Orthorhombic CuGeVO4 from first principles

The starting structure is that of LiVSiO4 (Cmcm), with Li replaced by Cu, and Si replaced by Ge.

Method
VASP relaxed the atoms and the lattice in PBE+U, with PBE PAW potentials (O, V_pv, Cu, Ge_d), a 520 eV cutoff, Gaussian smearing of 0.05 eV, U = 3.25 eV on V d and 4×4×3 k-points along the computed cell's own vectors. r2SCAN was run once at that geometry, with no U, from the same starting spins. The spins are collinear and spin–orbit coupling is left out, so no moment has an orbital part. An atom's moment is the part within a sphere round it, so the atoms' moments needn't add up to the cell's. In a test, such moments on V to Ni lay typically 0.2 to 0.4 μB from measured ordered moments. In a test, a search of spin orders like the one below ended with antiparallel spins for three in four known antiferromagnets, and with parallel ones for seven in eight ferromagnets.

Computing times, on virtual CPUs of a shared Intel Xeon server
Method | k-points | Work | Runs | Total CPU time
PBE+U (VASP) | 4×4×3 | 1 cell of 28 atoms, relaxed | 9 | 7.2 h
r2SCAN (VASP) | 4×4×3 | 1 cell of 28 atoms, fixed geometry | 1 | 87 min
A total includes any relaxation, mostly from another method's geometry, and further runs for band edges, spin states, other properties or references, whose cells and meshes can differ.

The PBE+U formation energy is against the pure elements, each relaxed by the same method but with no U on V. It includes the fitted corrections of Wang et al. (2021) that the Materials Project uses: −0.687 eV for each O and −1.700 eV for each V. In a test on known compounds, such values lay typically 0.05 eV per atom from measured enthalpies, and over 0.18 in one case of ten. It doesn't show whether the crystal is stable against other compounds.

Structure
The crystal is orthorhombic (Cmcm). Its 28-atom cell in fractional coordinates:
a, b, c = 5.612, 6.407, 8.78 Å; α, β, γ = 90°, 90°, 90°
O 0.2509 0.25 0.9779
O 0.2509 0.75 0.0221
O 0.7491 0.75 0.0221
O 0.7491 0.25 0.9779
O 0.5 0.0269 0.726
O 0.5 0.5269 0.274
O 0.5 0.4731 0.726
O 0.5 0.9731 0.274
O 0.7509 0.25 0.4779
O 0.7509 0.75 0.5221
O 0.2491 0.75 0.5221
O 0.2491 0.25 0.4779
O 0 0.0269 0.226
O 0 0.5269 0.774
O 0 0.4731 0.226
O 0 0.9731 0.774
V 0 0 0
V 0 0.5 0
V 0.5 0 0.5
V 0.5 0.5 0.5
Cu 0.5 0.25 0.1822
Cu 0.5 0.75 0.8178
Cu 0 0.25 0.6822
Cu 0 0.75 0.3178
Ge 0.5 0.75 0.1553
Ge 0.5 0.25 0.8447
Ge 0 0.75 0.6553
Ge 0 0.25 0.3447

Spin moments in μB, in the same order of atoms:
PBE+U: 0.00 0.00 0.00 0.00 0.02 −0.02 −0.02 0.02 0.00 0.00 0.00 0.00 −0.02 0.02 0.02 −0.02 1.94 −1.94 −1.94 1.94 0.00 0.00 0.00 0.00 0.00 0.00 0.00 0.00
r2SCAN: 0.00 0.00 0.00 0.00 0.03 −0.03 −0.03 0.03 0.00 0.00 0.00 0.00 −0.03 0.03 0.03 −0.03 1.92 −1.92 −1.92 1.92 0.00 0.00 0.00 0.00 0.00 0.00 0.00 0.00

Results
Net spin moment of the 28-atom cell: PBE+U gives 0.00 μB, r2SCAN gives 0.00 μB
Formation energy: PBE+U gives −1.870 eV/atom
Volume: PBE+U gives 11.27 Å³ per atom

In PBE+U the state given has antiparallel spins that cancel, and a gap at the computed k-points. Its spins started with sizes of 3 μB on V. The cell was doubled to hold this order. The crystal was first relaxed from a start with parallel spins, and two other patterns of signs were then tried at that geometry. The lower lay 15 meV per atom of V below the first state, so it was relaxed in its turn and is the one given. The first had parallel spins, with a net moment of 8.00 μB for this cell. An order that wasn't tried may lie lower. The relaxation kept the symmetry of the atoms and their starting spins. Any distortions of under 0.02 Å were then averaged out.